Cs2K2Mg4Sb3As (I4mm)

This crystal was built from CsKMg2Sb2 (P4mm) by replacing 25% of the Sb by As in an ordered pattern.

Method
Structure relaxed by HSE06 in our DFT code. Also run on that structure: mBJ (VASP). Relaxed separately: r2SCAN (our DFT code) and the machine-learned potential PET-MAD-S 1.6.

Computing times, on virtual CPUs of a shared AMD EPYC server
Method | k-points | One run
HSE06 (our DFT code) | 3×3×3 | 84 s on 2 CPUs
r2SCAN (our DFT code) | 4×4×4 | 65 s on 1 CPU
mBJ (VASP) | 4×4×4 | not given
PET-MAD-S 1.6 | n/a | under 1 s on 1 CPU
One run is the wall time to compute the 12-atom cell from scratch, at fixed geometry with those k-points, plus any analysis of its bands, orbitals and charges, which differs between methods. Semilocal runs correct the energies, forces and stresses of HSE06 (our DFT code) for a coarse k-mesh, and a single run's time leaves them out.

Spin-orbit coupling is left out of the properties listed below, though the crystal holds Sb. The HSE06 k-mesh is coarse, which can put its gap about 0.05 eV off.

Structure
Tetragonal, I4mm (No. 107), with a = 6.805 Å, c = 17.477 Å
Mg 8c (0.243, 0.243, 0.3156)
K 4b (0, 1/2, 0.1560)
As 2a (0, 0, 0.2323)
Sb 2a (0, 0, 0.7219), 4b (0, 1/2, 0.4080)
Cs 2a (0, 0, 0.0036), 2a (0, 0, 0.4991)

Stability
At 0 K, PBEsol in our DFT code finds no imaginary vibration at the zone centre. Its HSE06 energy of mixing from CsKMg2Sb2 and CsKMg2As2 in the P4mm structure is +10 meV/atom.

Properties
Property | HSE06 | r2SCAN | PET-MAD-S 1.6 | mBJ
Band gap (eV) | 1.59 | 1.46 | n/a | 1.84
Formation energy (eV/atom) | −0.692 | −0.750 | −0.760 | n/a
Volume per atom (Å³) | 33.72 | 33.65 | 33.17 | n/a
Bulk modulus (GPa) | 18 | 20 | 20 | n/a
Harmonic-mean electron mass (m_e) | 0.179 | 0.195 | n/a | 0.342
Harmonic-mean hole mass (m_e) | 0.52 | 0.56 | n/a | 0.66
Shear modulus (GPa) | 12 | 12 | 14 | n/a
Debye temperature from elasticity (K) | 188 | 186 | 198 | n/a

In HSE06 the gap is indirect. Local-orbital LDA in the program SIESTA disagrees on the band gap, giving 0.84 eV.